Magnetic moments of Na3NiP2O8 (C2/c)

The starting structure is that of Na3FeP2O8 (C2/c), with Fe replaced by Ni.

VASP relaxed the atoms and the lattice in PBE+U, with PBE PAW potentials (O, Na_pv, P, Ni_pv), a 520 eV cutoff, Gaussian smearing of 0.05 eV, U = 6.2 eV on Ni d and 5×5×2 k-points along the computed cell's own vectors. r2SCAN was run once at that geometry, with no U, from the same starting spins. The spins are collinear and spin–orbit coupling is left out, so no moment has an orbital part. An atom's moment is the part within a sphere round it, so the atoms' moments needn't add up to the cell's. In a test, such moments on V to Ni lay typically 0.2 to 0.4 μB from measured ordered moments. In a test, a search of spin orders like the one below ended with antiparallel spins for three in four known antiferromagnets, and with parallel ones for seven in eight ferromagnets.

Computing times, on virtual CPUs of a shared server
Method | k-points | Work | Runs | Total CPU time
PBE+U (VASP) | 5×5×2 | 1 cell of 28 atoms, relaxed | 17 | 17 h
r2SCAN (VASP) | 5×5×2 | 1 cell of 28 atoms, fixed geometry | 1 | 71 min
A total includes any relaxation, mostly from another method's geometry, and further runs for band edges, spin states, other properties or references, whose cells and meshes can differ.

In a metal, r2SCAN tends to overstate moments. The PBE+U formation energy is against the pure elements, each relaxed by the same method but with no U on Ni. It includes the fitted corrections of Wang et al. (2021) that the Materials Project uses: −0.687 eV for each O and −2.541 eV for each Ni. In a test on known compounds, such values lay typically 0.05 eV per atom from measured enthalpies, and over 0.18 in one case of ten. It doesn't show whether the crystal is stable against other compounds.

The crystal is monoclinic (C2/c). Its 28-atom cell in POSCAR format:
Na3NiP2O8
1.0
4.6393 -2.5877 0.0077
4.6393 2.5877 0.0077
-0.4754 0 13.8364
O Na P Ni
16 6 4 2
Direct
0.755 0.9119 0.9026
0.0881 0.245 0.5974
0.245 0.0881 0.0974
0.9119 0.755 0.4026
0.2927 0.8816 0.887
0.1184 0.7073 0.613
0.7073 0.1184 0.113
0.8816 0.2927 0.387
0.7729 0.447 0.9563
0.553 0.2271 0.5437
0.2271 0.553 0.0437
0.447 0.7729 0.4563
0.5742 0.7331 0.2797
0.2669 0.4258 0.2203
0.4258 0.2669 0.7203
0.7331 0.5742 0.7797
0.0538 0.9462 0.25
0.9462 0.0538 0.75
0.7094 0.6223 0.1187
0.3777 0.2906 0.3813
0.6223 0.7094 0.6187
0.2906 0.3777 0.8813
0.3623 0.3002 0.1168
0.3002 0.3623 0.6168
0.6998 0.6377 0.3832
0.6377 0.6998 0.8832
0 0 0.5
0 0 0

Spin moments in μB, in the same order of atoms:
PBE+U: −0.09 −0.09 −0.09 −0.09 −0.04 −0.04 −0.04 −0.04 −0.03 −0.03 −0.03 −0.03 −0.19 −0.19 −0.19 −0.19 0.00 0.00 0.00 0.00 0.00 0.00 0.02 0.02 0.02 0.02 1.78 1.78
r2SCAN: −0.06 −0.06 −0.06 −0.06 −0.02 −0.02 −0.02 −0.02 −0.01 −0.01 −0.01 −0.01 −0.15 −0.15 −0.15 −0.15 0.00 0.00 0.00 0.00 0.00 0.00 0.02 0.02 0.02 0.02 1.51 1.51

Net spin moment of the 28-atom cell: PBE+U gives 2.00 μB, r2SCAN gives 2.01 μB
Formation energy: PBE+U gives −2.341 eV/atom
Volume: PBE+U gives 11.87 Å³ per atom

In PBE+U the state given has parallel spins, and no gap or one of under 0.1 eV. Its spins started with sizes of 1 μB on Ni. The crystal was first relaxed from a start with parallel spins, and one other pattern of signs was then tried at that geometry. The first state is the one given. The other had antiparallel spins that cancel, and lay 29 meV per atom of Ni above it. An order that wasn't tried may lie lower. The relaxation kept the symmetry of the atoms and their starting spins. Any distortions of under 0.02 Å were then averaged out.